Relaxed structures: InCuGa2O4

In InCuGa2O4, every In atom was replaced by Na, Ag or Au. Each began in the structure of InCuGa2O4, and the atoms and the lattice relaxed within its symmetry.

InCuGa2O4 (P-6m2), relaxed in PBEsol (Quantum ESPRESSO):
{"group": "P-6m2", "cell": {"a": 2.981, "c": 12.233}, "sites": [["Cu", "1f", "2/3", "1/3", 0.5], ["Ga", "2g", 0, 0, 0.2668], ["In", "1c", "1/3", "2/3", 0], ["O", "2h", "1/3", "2/3", 0.1836], ["O", "2i", "2/3", "1/3", 0.3494]]}

AgCuGa2O4 (P-6m2), held on the lattice of InCuGa2O4, relaxed in PBEsol (Quantum ESPRESSO):
{"group": "P-6m2", "cell": {"a": 2.983, "c": 12.236}, "sites": [["Ag", "1c", "1/3", "2/3", 0], ["Cu", "1f", "2/3", "1/3", 0.5], ["Ga", "2g", 0, 0, 0.2604], ["O", "2h", "1/3", "2/3", 0.1757], ["O", "2i", "2/3", "1/3", 0.3459]]}
